Computed properties of Na4Cl3Br (P4/mmm)

This crystal was modelled from Ag4Cl3Br (P4/mmm; itself made from AgCl by substitution) by replacing Ag by Na.

The geometry is from PBEsol (VASP, 520 eV cutoff) under symmetry constraints. Values from the machine-learned potential SevenNet-0 follow a separate relaxation.

Computing times, on virtual CPUs of a shared server
Method | k-points | One run
PBEsol (VASP) | 7×7×2 | 67 s on 1 CPU
SevenNet-0 | n/a | under 1 s on 1 CPU
One run is the wall time to compute the 8-atom cell from scratch, at fixed geometry with those k-points, plus any analysis of its bands, orbitals and charges, which differs between methods.

A machine-learned potential finds that this structure, once disturbed, distorts and gains at least 113 meV per atom. The formation energy's elemental references include the Br2 molecule.

Property | Method and value
Band gap (eV) | PBEsol gives 3.00
Formation energy (eV/atom) | PBEsol gives −1.656, SevenNet-0 gives −1.669
Volume per atom (Å³) | PBEsol gives 21.55, SevenNet-0 gives 22.35
Harmonic-mean electron mass (m_e) | PBEsol gives 0.340
Harmonic-mean hole mass (m_e) | PBEsol gives 0.86

In PBEsol the gap is indirect; the valence edge is mainly Br p; the conduction edge is mainly Na s and Cl s.

At 0 K, SevenNet-0 finds it unstable, with imaginary vibration at the zone centre (down to 28i cm⁻¹).

The crystal is tetragonal (P4/mmm). Its primitive cell in fractional coordinates:
a, b, c = 3.507, 3.507, 14.017 Å; α, β, γ = 90°, 90°, 90°
Cl 0.5 0.5 0.7458
Cl 0.5 0.5 0.2542
Cl 0.5 0.5 0.5
Br 0.5 0.5 0
Na 0 0 0.6229
Na 0 0 0.8684
Na 0 0 0.1316
Na 0 0 0.3771